Relaxed structures: Sr2MgCrO6

In Sr2MgCrO6, every Sr atom was replaced by Ca, Ba or Pb. Each began in the structure of Sr2MgCrO6, and the atoms and the lattice relaxed within its symmetry.

Ca2MgCrO6 (I4/m), unstable to distortion according to a learned potential, relaxed in r2SCAN:
{"group": "I4/m", "cell": {"a": 5.274, "c": 7.705}, "sites": [["Ca", "4d", 0, 0.5, 0.25], ["Cr", "2b", 0, 0, 0.5], ["Mg", "2a", 0, 0, 0], ["O", "4e", 0, 0, 0.262], ["O", "8h", 0.1779, 0.2939, 0.5]]}

Ca2MgCrO6 (I4/m), unstable to distortion according to a learned potential, relaxed in HSE06:
{"group": "I4/m", "cell": {"a": 5.273, "c": 7.681}, "sites": [["Ca", "4d", 0, 0.5, 0.25], ["Cr", "2b", 0, 0, 0.5], ["Mg", "2a", 0, 0, 0], ["O", "4e", 0, 0, 0.2635], ["O", "8h", 0.1781, 0.2901, 0.5]]}

Ba2MgCrO6 (Fm-3m), relaxed in r2SCAN:
{"group": "Fm-3m", "cell": {"a": 7.934}, "sites": [["Ba", "8c", 0.25, 0.25, 0.25], ["Cr", "4b", 0, 0, 0.5], ["Mg", "4a", 0, 0, 0], ["O", "24e", 0, 0, 0.2673]]}

Ba2MgCrO6 (Fm-3m), relaxed in HSE06:
{"group": "Fm-3m", "cell": {"a": 7.907}, "sites": [["Ba", "8c", 0.25, 0.25, 0.25], ["Cr", "4b", 0, 0, 0.5], ["Mg", "4a", 0, 0, 0], ["O", "24e", 0, 0, 0.269]]}

Pb2MgCrO6 (I4/m), unstable to distortion according to a learned potential, relaxed in r2SCAN:
{"group": "I4/m", "cell": {"a": 5.434, "c": 7.9}, "sites": [["Cr", "2b", 0, 0, 0.5], ["Mg", "2a", 0, 0, 0], ["O", "4e", 0, 0, 0.2647], ["O", "8h", 0.1902, 0.2778, 0.5], ["Pb", "4d", 0, 0.5, 0.25]]}

Pb2MgCrO6 (I4/m), unstable to distortion according to a learned potential, relaxed in HSE06:
{"group": "I4/m", "cell": {"a": 5.427, "c": 7.878}, "sites": [["Cr", "2b", 0, 0, 0.5], ["Mg", "2a", 0, 0, 0], ["O", "4e", 0, 0, 0.2662], ["O", "8h", 0.1928, 0.2717, 0.5], ["Pb", "4d", 0, 0.5, 0.25]]}

Ba2MgCrO6 (I4/mmm), held on the lattice of Sr2MgCrO6, relaxed in PBEsol:
{"group": "I4/mmm", "cell": {"a": 5.423, "c": 7.728}, "sites": [["Ba", "4d", 0, 0.5, 0.25], ["Cr", "2b", 0, 0, 0.5], ["Mg", "2a", 0, 0, 0], ["O", "4e", 0, 0, 0.2643], ["O", "8h", 0.2362, 0.2362, 0.5]]}

Ba2MgCrO6 (I4/mmm), held on the lattice of Sr2MgCrO6, relaxed in r2SCAN:
{"group": "I4/mmm", "cell": {"a": 5.453, "c": 7.719}, "sites": [["Ba", "4d", 0, 0.5, 0.25], ["Cr", "2b", 0, 0, 0.5], ["Mg", "2a", 0, 0, 0], ["O", "4e", 0, 0, 0.2644], ["O", "8h", 0.2357, 0.2357, 0.5]]}

Ba2MgCrO6 (I4/mmm), held on the lattice of Sr2MgCrO6, relaxed in HSE06:
{"group": "I4/mmm", "cell": {"a": 5.441, "c": 7.702}, "sites": [["Ba", "4d", 0, 0.5, 0.25], ["Cr", "2b", 0, 0, 0.5], ["Mg", "2a", 0, 0, 0], ["O", "4e", 0, 0, 0.266], ["O", "8h", 0.234, 0.234, 0.5]]}
